Relaxed structures: BaCoO3

Biaxial strain was applied to BaCoO3 in the (0001) plane. Positive strain is tensile. The atoms and the rest of the lattice relaxed, so that the only stress is the imposed one.

BaCoO3 (P63/mmc), -1% biaxial strain in the (0001) plane, spin-polarized, relaxed in PBEsol (GPAW):
{"group": "P6_3/mmc", "cell": {"a": 5.559, "c": 4.734}, "sites": [["Ba", "2c", "1/3", "2/3", 0.25], ["Co", "2a", 0, 0, 0], ["O", "6h", 0.1506, 0.3012, 0.75]]}

BaCoO3 (P63/mmc), +1% biaxial strain in the (0001) plane, spin-polarized, relaxed in PBEsol (GPAW):
{"group": "P6_3/mmc", "cell": {"a": 5.671, "c": 4.708}, "sites": [["Ba", "2c", "1/3", "2/3", 0.25], ["Co", "2a", 0, 0, 0], ["O", "6h", 0.1485, 0.297, 0.75]]}

BaCoO3 (P63/mmc), +2% biaxial strain in the (0001) plane, spin-polarized, relaxed in PBEsol (GPAW):
{"group": "P6_3/mmc", "cell": {"a": 5.727, "c": 4.697}, "sites": [["Ba", "2c", "1/3", "2/3", 0.25], ["Co", "2a", 0, 0, 0], ["O", "6h", 0.1475, 0.2949, 0.75]]}

BaCoO3 (P63/mmc), +2% biaxial strain in the (0001) plane, other dimensions held, spin-polarized, relaxed in PBEsol (GPAW):
{"group": "P6_3/mmc", "cell": {"a": 5.727, "c": 4.721}, "sites": [["Ba", "2c", "1/3", "2/3", 0.25], ["Co", "2a", 0, 0, 0], ["O", "6h", 0.1472, 0.2945, 0.75]]}
